Relaxed structures: Ti3Mo2Ni

One point defect at a time was put into Ti3Mo2Ni: Ti vacancy (8-fold site); Ni vacancy; Mo vacancy. The perfect cell has 24 atoms. Its lattice was held, and the atoms relaxed.

Ti3Mo2Ni (P4/mmm), relaxed in PBEsol:
{"group": "P4/mmm", "cell": {"a": 3.103, "c": 9.104}, "sites": [["Mo", "2h", 0.5, 0.5, 0.1739], ["Ni", "1d", 0.5, 0.5, 0.5], ["Ti", "1a", 0, 0, 0], ["Ti", "2g", 0, 0, 0.339]]}

Ti3Mo2Ni (P4/mmm), relaxed in r2SCAN+rVV10:
{"group": "P4/mmm", "cell": {"a": 3.116, "c": 9.166}, "sites": [["Mo", "2h", 0.5, 0.5, 0.1742], ["Ni", "1d", 0.5, 0.5, 0.5], ["Ti", "1a", 0, 0, 0], ["Ti", "2g", 0, 0, 0.3393]]}

A neutral Ti vacancy (8-fold site) in Ti3Mo2Ni (P4/mmm), 24-atom cell, relaxed in r2SCAN:
{"group": "I4/mmm", "cell": {"a": 6.249, "c": 18.383}, "sites": [["Mo", "16m", 0.2446, 0.2446, 0.0845], ["Ni", "8f", 0.25, 0.25, 0.25], ["Ti", "2b", 0, 0, 0.5], ["Ti", "4c", 0, 0.5, 0], ["Ti", "4e", 0, 0, 0.1715], ["Ti", "4e", 0, 0, 0.3304], ["Ti", "8g", 0, 0.5, 0.1678]]}

A neutral Ti vacancy (8-fold site) in Ti3Mo2Ni (P4/mmm), 24-atom cell, relaxed in PBEsol:
{"group": "I4/mmm", "cell": {"a": 6.205, "c": 18.207}, "sites": [["Mo", "16m", 0.2452, 0.2452, 0.0844], ["Ni", "8f", 0.25, 0.25, 0.25], ["Ti", "2b", 0, 0, 0.5], ["Ti", "4c", 0, 0.5, 0], ["Ti", "4e", 0, 0, 0.1709], ["Ti", "4e", 0, 0, 0.3306], ["Ti", "8g", 0, 0.5, 0.1679]]}

A neutral Ti vacancy (8-fold site) in Ti3Mo2Ni (P4/mmm), 24-atom cell, relaxed in r2SCAN+rVV10:
{"group": "I4/mmm", "cell": {"a": 6.232, "c": 18.333}, "sites": [["Mo", "16m", 0.2444, 0.2444, 0.0845], ["Ni", "8f", 0.25, 0.25, 0.25], ["Ti", "2b", 0, 0, 0.5], ["Ti", "4c", 0, 0.5, 0], ["Ti", "4e", 0, 0, 0.1716], ["Ti", "4e", 0, 0, 0.3303], ["Ti", "8g", 0, 0.5, 0.168]]}

A neutral Ni vacancy in Ti3Mo2Ni (P4/mmm), 24-atom cell, relaxed in r2SCAN (doubtful: the result may have an error that comes from the set-up or the analysis):
{"group": "I4/mmm", "cell": {"a": 6.249, "c": 18.383}, "sites": [["Mo", "4e", 0, 0, 0.1625], ["Mo", "4e", 0, 0, 0.3339], ["Mo", "8g", 0, 0.5, 0.1612], ["Ni", "2a", 0, 0, 0], ["Ni", "4c", 0, 0.5, 0], ["Ti", "8f", 0.25, 0.25, 0.25], ["Ti", "16m", 0.2475, 0.2475, 0.4203]]}

A neutral Ni vacancy in Ti3Mo2Ni (P4/mmm), 24-atom cell, relaxed in PBEsol (doubtful: the result may have an error that comes from the set-up or the analysis):
{"group": "I4/mmm", "cell": {"a": 6.205, "c": 18.207}, "sites": [["Mo", "4e", 0, 0, 0.1622], ["Mo", "4e", 0, 0, 0.3341], ["Mo", "8g", 0, 0.5, 0.1616], ["Ni", "2a", 0, 0, 0], ["Ni", "4c", 0, 0.5, 0], ["Ti", "8f", 0.25, 0.25, 0.25], ["Ti", "16m", 0.2472, 0.2472, 0.4203]]}

A neutral Ni vacancy in Ti3Mo2Ni (P4/mmm), 24-atom cell, relaxed in r2SCAN+rVV10 (doubtful: the result may have an error that comes from the set-up or the analysis):
{"group": "I4/mmm", "cell": {"a": 6.232, "c": 18.333}, "sites": [["Mo", "4e", 0, 0, 0.1624], ["Mo", "4e", 0, 0, 0.3338], ["Mo", "8g", 0, 0.5, 0.1613], ["Ni", "2a", 0, 0, 0], ["Ni", "4c", 0, 0.5, 0], ["Ti", "8f", 0.25, 0.25, 0.25], ["Ti", "16m", 0.247, 0.247, 0.4206]]}

A neutral Mo vacancy in Ti3Mo2Ni (P4/mmm), 24-atom cell, relaxed in r2SCAN (doubtful: the result may have an error that comes from the set-up or the analysis):
{"group": "I4mm", "cell": {"a": 6.249, "c": 18.383}, "sites": [["Mo", "2a", 0, 0, 0.1606], ["Mo", "2a", 0, 0, 0.6641], ["Mo", "2a", 0, 0, 0.8367], ["Mo", "4b", 0, 0.5, 0.1648], ["Mo", "4b", 0, 0.5, 0.3384], ["Ni", "2a", 0, 0, 0.5013], ["Ni", "2a", 0, 0, 0.9977], ["Ni", "4b", 0, 0.5, 0.0002], ["Ti", "8c", 0.2465, 0.2465, 0.4184], ["Ti", "8c", 0.2479, 0.2479, 0.75], ["Ti", "8c", 0.2498, 0.2498, 0.0806]]}

A neutral Mo vacancy in Ti3Mo2Ni (P4/mmm), 24-atom cell, relaxed in PBEsol (doubtful: the result may have an error that comes from the set-up or the analysis):
{"group": "I4mm", "cell": {"a": 6.205, "c": 18.207}, "sites": [["Mo", "2a", 0, 0, 0.1608], ["Mo", "2a", 0, 0, 0.6641], ["Mo", "2a", 0, 0, 0.8367], ["Mo", "4b", 0, 0.5, 0.1647], ["Mo", "4b", 0, 0.5, 0.3383], ["Ni", "2a", 0, 0, 0.5011], ["Ni", "2a", 0, 0, 0.9977], ["Ni", "4b", 0, 0.5, 0.0001], ["Ti", "8c", 0.2463, 0.2463, 0.4182], ["Ti", "8c", 0.2488, 0.2488, 0.7502], ["Ti", "8c", 0.2498, 0.2498, 0.0806]]}

A neutral Mo vacancy in Ti3Mo2Ni (P4/mmm), 24-atom cell, relaxed in r2SCAN+rVV10 (doubtful: the result may have an error that comes from the set-up or the analysis):
{"group": "I4mm", "cell": {"a": 6.232, "c": 18.333}, "sites": [["Mo", "2a", 0, 0, 0.1606], ["Mo", "2a", 0, 0, 0.6641], ["Mo", "2a", 0, 0, 0.8368], ["Mo", "4b", 0, 0.5, 0.1647], ["Mo", "4b", 0, 0.5, 0.3383], ["Ni", "2a", 0, 0, 0.5013], ["Ni", "2a", 0, 0, 0.9977], ["Ni", "4b", 0, 0.5, 0.0002], ["Ti", "8c", 0.2462, 0.2462, 0.4184], ["Ti", "8c", 0.2484, 0.2484, 0.7501], ["Ti", "8c", 0.2497, 0.2497, 0.0804]]}
